Relaxed structures: CaIrB

In CaIrB, one Ca atom in 12 was replaced by Sr, Hf or Ta. All runs used one cell of 36 atoms, in which the atoms and the lattice relaxed.

CaIrB (C2/m), relaxed in PBEsol:
{"group": "C2/m", "cell": {"a": 6.96, "b": 8.81, "c": 6.899, "beta": 90.55}, "sites": [["B", "4i", 0.1373, 0, 0.6766], ["B", "4i", 0.1697, 0.5, 0.8566], ["Ca", "4g", 0, 0.1848, 0], ["Ca", "4h", 0, 0.3014, 0.5], ["Ir", "4i", 0.1339, 0.5, 0.1453], ["Ir", "4i", 0.1485, 0, 0.3698]]}

Sr substituting for Ca in CaIrB (C2/m), 1 in 12, relaxed in r2SCAN:
36
Lattice="-8.9705 0 0 4.4852 -3.4132 6.9502 0 6.9502 7.0098" pbc="T T T"
Sr -7.237 0 0
Ca -1.683 0 0
Ir -4.424 0.801 1.153
B -0.063 -1.104 2.262
Ir -0.035 0.895 2.64
Ca -7.241 3.475 3.505
Ca -1.738 3.475 3.505
Ca -6.283 0.041 3.702
Ca -2.718 0.011 3.664
Ir -0.029 -1.163 4.457
Ir -4.485 2.504 4.466
B -4.481 4.534 4.639
B 0 0.843 4.731
B -0.032 4.622 5.824
Ir 0.023 2.487 5.892
B -4.466 1.207 6.041
Ir -4.514 -0.861 6.112
B 0.057 -2.105 6.199
Ca -6.116 3.467 6.907
Ca -2.822 3.505 6.882
Ca 1.663 0.032 7.078
Ca -1.631 0.07 7.053
Ir -0.029 4.398 7.848
B -4.428 5.642 7.761
B 0.019 2.33 7.919
B -4.517 -1.085 8.136
Ir -4.462 1.05 8.068
B -4.485 2.694 9.229
B 0.004 -0.997 9.321
Ir 0 1.033 9.494
Ir -4.514 4.7 9.503
Ca -1.797 3.496 10.258
Ca 1.767 3.526 10.296
Ir -4.521 2.642 11.32
B -4.548 4.641 11.698
Ir 0.061 2.736 12.807

Sr substituting for Ca in CaIrB (C2/m), 1 in 12, relaxed in PBEsol:
36
Lattice="-8.8793 0 0 4.4396 -3.3816 6.9049 0 6.9243 6.983" pbc="T T T"
Sr -7.161 0 0
Ca -1.679 0 0
Ir -4.383 0.754 1.198
Ir -0.033 0.863 2.658
Ca -7.173 3.462 3.492
Ca -1.715 3.462 3.492
Ca -6.219 0.048 3.724
Ca -2.688 0.019 3.699
Ir -0.027 -1.222 4.438
Ir -4.44 2.502 4.457
B -4.435 4.534 4.607
B -4.5 -2.256 4.666
B 0 0.778 4.733
B -0.028 4.592 5.737
Ir 0.021 2.457 5.831
B -4.423 1.205 6.027
Ir -4.466 -0.847 6.123
B 0.055 -2.055 6.226
Ca -6.059 3.466 6.848
Ca -2.789 3.495 6.825
Ca -1.619 0.077 7.04
Ca 1.651 0.048 7.063
B -4.385 5.598 7.662
Ir -0.026 4.389 7.764
B 0.017 2.338 7.861
Ir -4.418 1.086 8.057
B -4.467 -1.049 8.151
B -4.44 2.764 9.155
B -0.06 5.799 9.222
B 0.005 -0.992 9.281
Ir -0.001 1.04 9.431
Ir -4.466 4.765 9.45
Ca -1.779 3.495 10.164
Ca 1.752 3.524 10.189
Ir -4.473 2.679 11.23
Ir 0.057 2.788 12.69

Hf substituting for Ca in CaIrB (C2/m), 1 in 12, relaxed in r2SCAN:
36
Lattice="-8.7952 0 0 4.3976 -3.2803 7.0752 0 6.8492 7.2098" pbc="T T T"
Hf -7.397 0 0
Ca -1.824 0 0
Ir -4.639 0.903 1.02
B 0.124 -0.992 2.464
Ir 0.087 1.026 2.535
Ca -6.069 -0.007 3.509
Ca -2.653 0.063 3.489
Ca -7.017 3.425 3.605
Ca -1.697 3.425 3.605
Ir 0.056 -0.801 4.553
Ir -4.354 2.449 4.568
B 0.027 1.251 4.682
B -4.406 4.476 4.8
Ir -4.28 -0.819 5.984
B -0.137 -2.09 6.089
Ir -0.023 2.705 6.113
B -4.391 1.298 6.211
B 0.076 4.79 6.36
Ca -1.652 0.133 7.085
Ca 1.623 0.122 7.094
Ca -6.05 3.436 7.2
Ca -2.775 3.447 7.191
B -4.321 -1.221 7.925
B 0.006 2.271 8.074
Ir -4.42 0.864 8.172
B -4.535 5.659 8.196
Ir 0.118 4.388 8.301
B -0.009 -0.907 9.485
B -4.371 2.318 9.603
Ir 0.044 1.12 9.717
Ir -4.342 4.37 9.732
Ca 1.745 3.506 10.796
Ca -1.671 3.576 10.776
Ir -4.311 2.543 11.75
B -4.274 4.561 11.821
Ir -0.242 2.666 13.265

Hf substituting for Ca in CaIrB (C2/m), 1 in 12, relaxed in PBEsol:
36
Lattice="-8.6798 0 0 4.3399 -3.2106 7.0875 0 6.7931 7.2638" pbc="T T T"
Hf -7.239 0 0
Ca -1.786 0 0
Ir -4.602 0.882 1.04
B 0.13 -0.995 2.507
Ir 0.09 1.03 2.531
Ca -5.981 0.009 3.535
Ca -2.619 0.073 3.484
Ca -6.925 3.397 3.632
Ca -1.666 3.397 3.632
Ir 0.055 -0.753 4.58
Ir -4.29 2.437 4.609
B 0.027 1.3 4.664
B -4.35 4.468 4.802
Ir -4.226 -0.76 5.976
B -0.16 -2.014 6.126
Ir -0.026 2.726 6.127
B -4.342 1.334 6.275
B 0.084 4.789 6.449
Ca 1.603 0.139 7.119
Ca -1.644 0.175 7.11
Ca -5.984 3.408 7.241
Ca -2.737 3.443 7.232
B -4.256 -1.207 7.903
B -0.002 2.249 8.076
Ir -4.366 0.856 8.224
B -4.5 5.596 8.225
Ir 0.114 4.342 8.376
B -0.01 -0.886 9.549
Ir 0.05 1.146 9.743
B -4.313 2.282 9.687
Ir -4.284 4.335 9.771
Ca -1.641 3.573 10.817
Ca 1.721 3.509 10.867
Ir -4.25 2.552 11.821
B -4.21 4.577 11.844
Ir -0.262 2.7 13.311

Ta substituting for Ca in CaIrB (C2/m), 1 in 12, relaxed in r2SCAN (doubtful: the cells may differ in a second way, such as a distortion that only some of them made, so their differences needn't come from the stated change):
36
Lattice="-8.8242 0 0 4.4121 -3.5964 7.3187 0 6.2654 6.8724" pbc="T T T"
Ta -7.456 0 0
Ca -1.881 0 0
Ir -4.697 0.88 0.994
Ir 0.131 0.43 2.355
B -4.314 1.913 2.636
Ca -7.07 3.133 3.436
Ca -1.516 3.133 3.436
Ca -6.104 -0.057 3.542
Ca -2.779 -0.194 3.603
B -4.629 -2.047 4.344
B 0.113 1.125 4.329
Ir -4.295 2.277 4.597
Ir -0.068 -0.917 4.8
B 0.155 4.252 5.853
B -4.339 0.733 6.002
Ir 0.098 2.188 6.025
B -0.192 -2.426 6.206
Ir -4.311 -1.41 6.18
Ca -6.112 2.966 6.986
Ca -2.638 2.969 7.011
Ca -1.7 -0.297 7.205
Ca 1.774 -0.3 7.18
Ir 0.101 4.079 8.011
B -4.604 5.095 7.985
Ir -4.314 0.481 8.166
B 0.073 1.936 8.189
B -4.258 -1.583 8.338
Ir -4.48 3.586 9.391
Ir 0.117 0.392 9.594
B -0.217 4.716 9.847
B -4.299 1.544 9.862
Ca -1.692 2.726 10.649
Ca 1.633 2.863 10.588
B 0.098 0.756 11.555
Ir -4.281 2.239 11.836
Ir -0.285 1.789 13.197

Ta substituting for Ca in CaIrB (C2/m), 1 in 12, relaxed in PBEsol (doubtful: the cells may differ in a second way, such as a distortion that only some of them made, so their differences needn't come from the stated change):
36
Lattice="-8.7212 0 0 4.3606 -3.5859 7.3215 0 6.1924 6.8481" pbc="T T T"
Ta -7.33 0 0
Ca -1.863 0 0
Ir -4.678 0.879 0.994
Ir 0.136 0.415 2.345
B -4.261 1.868 2.654
Ca -6.977 3.096 3.424
Ca -1.503 3.096 3.424
Ca -2.738 -0.205 3.613
Ca -6.032 -0.064 3.558
B -4.576 -2.035 4.344
B 0.11 1.114 4.296
Ir -4.241 2.265 4.602
Ir -0.064 -0.913 4.804
B 0.164 4.204 5.843
B -4.287 0.727 6.006
Ir 0.094 2.14 6.008
B -0.216 -2.412 6.212
Ir -4.253 -1.411 6.184
Ca -6.041 2.901 6.972
Ca -2.606 2.93 7.001
Ca -1.681 -0.295 7.198
Ca 1.754 -0.323 7.168
Ir 0.108 4.017 7.985
B -4.577 5.019 7.958
Ir -4.266 0.467 8.161
B 0.074 1.88 8.163
B -4.196 -1.597 8.327
Ir -4.425 3.519 9.365
Ir 0.119 0.342 9.567
B -0.216 4.641 9.826
B -4.251 1.492 9.874
Ca -1.671 2.671 10.612
Ca 1.622 2.811 10.556
B 0.099 0.738 11.515
Ir -4.225 2.192 11.825
Ir -0.318 1.728 13.176
